Relaxed structures: MnRhAs

Films of MnRhAs with (11-20) faces were cut to different thicknesses. Each has the bulk's composition, and bare surfaces. Indices refer to the conventional cell of the ordered crystal (P63mc). The in-plane lattice was held at the bulk's, and all atoms relaxed.

The (11-20) surface of MnRhAs (P63mc), 4.0 Å film, spin-polarized, relaxed in PBEsol:
12
Lattice="6.3023 0 0 0 6.973 0 0 0 15.0128" pbc="T T F"
As 2.184 0.944 6.209
As 5.335 6.029 6.209
Mn 3.036 3.46 6.596
Mn 6.187 3.513 6.596
Rh 4.525 1.317 6.857
Rh 1.374 5.656 6.857
Rh 1.374 2.169 8.156
Rh 4.525 4.804 8.156
Mn 6.187 0.026 8.417
Mn 3.036 6.947 8.417
As 5.335 2.542 8.803
As 2.184 4.431 8.803

The (11-20) surface of MnRhAs (P63mc), 6.0 Å film, spin-polarized, relaxed in PBEsol:
18
Lattice="6.3023 0 0 0 6.973 0 0 0 17.0256" pbc="T T F"
As 2.059 1.248 6.312
As 5.21 5.725 6.312
Rh 4.523 1.071 6.634
Rh 1.372 5.902 6.634
Mn 3.238 3.398 6.693
Mn 0.087 3.575 6.693
Mn 3.056 0.101 8.513
Rh 1.381 2.202 8.513
As 5.158 2.354 8.513
As 2.007 4.619 8.513
Rh 4.532 4.771 8.513
Mn 6.207 6.872 8.513
Mn 3.238 3.398 10.333
Mn 0.087 3.575 10.333
Rh 4.523 1.071 10.392
Rh 1.372 5.902 10.392
As 2.059 1.248 10.713
As 5.21 5.725 10.713

The (11-20) surface of MnRhAs (P63mc), 8.1 Å film, spin-polarized, relaxed in PBEsol:
24
Lattice="6.3023 0 0 0 6.973 0 0 0 19.0384" pbc="T T F"
As 1.968 1.427 6.274
As 5.119 5.546 6.274
Rh 4.382 0.878 6.648
Rh 1.231 6.095 6.648
Mn 3.437 3.39 6.673
Mn 0.286 3.583 6.673
As 5.224 2.328 8.373
As 2.073 4.645 8.373
Mn 3.041 0.051 8.522
Mn 6.192 6.922 8.522
Rh 1.436 2.249 8.597
Rh 4.588 4.724 8.597
Rh 4.588 1.237 10.442
Rh 1.436 5.736 10.442
Mn 6.192 3.435 10.516
Mn 3.041 3.538 10.516
As 2.073 1.159 10.666
As 5.224 5.814 10.666
Mn 0.286 0.096 12.366
Rh 1.231 2.609 12.39
Rh 4.382 4.364 12.39
Mn 3.437 6.877 12.366
As 5.119 2.06 12.765
As 1.968 4.913 12.765
